Computed properties of Ge3Ga3Sb3SeS2 (P31m)

This crystal was modelled from GeGaSbSe (P3m1) by replacing 66.7% of the Se by S in an ordered pattern.

We optimised the atoms and lattice with plane-wave r2SCAN+D3(BJ) in our DFT code, keeping the symmetry. For comparison we relaxed it with the hybrid HSE06+D3(BJ) (our DFT code) and rVV10 (our DFT code).

Computing times, on virtual CPUs of a shared AMD EPYC server
Method | k-points | One run
r2SCAN+D3(BJ) (our DFT code) | 4×4×3 | 60 s on 1 CPU
r2SCAN+D3(BJ) (VASP) | 4×4×3 | not given
rVV10 (our DFT code) | 4×4×3 | 47 s on 1 CPU
r2SCAN+D3(BJ)-ATM (our DFT code) | 4×4×3 | 34 s on 1 CPU
HSE06+D3(BJ) (our DFT code) | 3×3×2 | 77 s on 2 CPUs
One run is the wall time to compute the 12-atom cell from scratch, at fixed geometry with those k-points, plus any analysis of its bands, orbitals and charges, which differs between methods. Semilocal runs correct the energies, forces and stresses of HSE06+D3(BJ) (our DFT code) for a coarse k-mesh, and a single run's time leaves them out.

Spin-orbit coupling is left out of the properties listed below, though the crystal holds Sb. The formation energy's elemental references include the S8 molecule. HSE06+D3(BJ) (our DFT code): In tests on layered crystals, this functional made a layer's own lattice about 1% too small, and put the layers about 3% too close. The HSE06+D3(BJ) k-mesh is coarse, which can put its gap about 0.05 eV off.

data_Ge3Ga3Sb3SeS2
_symmetry_space_group_name_H-M 'P31m'
_symmetry_Int_Tables_number 157
_cell_length_a 6.762
_cell_length_b 6.762
_cell_length_c 7.968
_cell_angle_alpha 90
_cell_angle_beta 90
_cell_angle_gamma 120
loop_
_atom_site_label
_atom_site_fract_x
_atom_site_fract_y
_atom_site_fract_z
Ga1 0 0.3399 0.9888
Ge1 0 0.3333 0.2918
Se1 0 0 0.8569
S1 0.3333 0.6667 0.8761
Sb1 0 0.6663 0.4533

Property | Method and value
Band gap (eV) | r2SCAN+D3(BJ) gives 0.67, HSE06+D3(BJ) gives 0.71, rVV10 gives 0.27
Formation energy (eV/atom) | r2SCAN+D3(BJ) gives −0.290, HSE06+D3(BJ) gives −0.273, rVV10 gives −0.252
Volume per atom (Å³) | r2SCAN+D3(BJ) gives 26.30, HSE06+D3(BJ) gives 25.00, rVV10 gives 27.15
Bulk modulus (GPa) | HSE06+D3(BJ) gives 37, rVV10 gives 33

In r2SCAN+D3(BJ) the gap is direct in this ordered cell; the valence edge is mainly Sb p and Ge p. PBEsol+D3(BJ) in the program GPAW disagrees on the band gap, giving 0.00 eV.

At 0 K, r2SCAN+D3(BJ) finds no imaginary vibration at the zone centre.